Li3Cu (Pmm2)

Li3Cu was built from Ag3Cu (Pmm2) by replacing Ag by Li.

How was it computed?
Our DFT code relaxed the cell in r2SCAN, with our DFT code's soft PAW datasets, plane waves to 500 eV, Gaussian smearing of 0.1 eV. A copy was also relaxed with the hybrid HSE06 (our DFT code).

Computing times, on virtual CPUs of a shared AMD EPYC server
Method | k-points | One run
r2SCAN (our DFT code) | 14×8×8 | 46 s on 1 CPU
r2SCAN+D4 (our DFT code) | 14×8×8 | 35 s on 1 CPU
HSE06 (our DFT code) | 11×7×7 | 67 s on 2 CPUs
One run is the wall time to compute the 4-atom cell from scratch, at fixed geometry with those k-points, plus any analysis of its bands, orbitals and charges, which differs between methods.

The plasma energy is the unscreened one, from the bands' slopes on the Fermi surface, which was sampled on a fine grid of its own, and not on the k-mesh. It is not the plasmon's energy, which is shifted by transitions between bands. Among metals that have been measured, Drude fits to optical data mostly come within 10% of such values for simple and noble metals. They are up to about 40% lower for transition metals and their compounds, and lower still for strongly correlated ones. The mean over directions is a root mean square. The product ρλ of resistivity and mean free path follows from the Fermi surface alone, which was sampled on a fine grid of its own, and not on the k-mesh. It assumes one mean free path λ for all electrons, and gives neither ρ nor λ by itself. The smaller it is, the less resistivity a thin film's or wire's surfaces add. As a guide to real films it is rough: among metals that have been measured, fits to resistivity against thickness match it for some, and are larger for most, at times tenfold. The mean over directions is a harmonic one. HSE06 tends to make a metal's bands too wide and its moments too large, so a GGA is often nearer to measurement.

What does the calculation predict?
Formation energy (eV/atom): r2SCAN gives 0.067, HSE06 gives 0.027
Volume per atom (Å³): r2SCAN gives 14.95, HSE06 gives 15.54
Drude plasma energy (mean over directions), in eV: r2SCAN gives 6.55
Resistivity times mean free path, ρλ (mean over directions), in 10⁻¹⁶ Ω m²: r2SCAN gives 9.90

It has no band gap in r2SCAN. It has none in HSE06 either. LDA in the program VASP disagrees on the volume per atom, giving 13.70 Å³.

What is known of its stability?
At 0 K, PBEsol in our DFT code finds almost no stiffness against one strain, though HSE06 finds no imaginary vibration at the zone centre. In r2SCAN it is unstable against its elements.

Where are the atoms?
The crystal is orthorhombic, Pmm2 (No. 25), with a = 2.647 Å, b = 4.523 Å, c = 4.995 Å. Its sites are Cu 1a (0, 0, 0.017); Li 1b (0, 1/2, 0.298), 1c (1/2, 0, 0.520), 1d (1/2, 1/2, 0.835).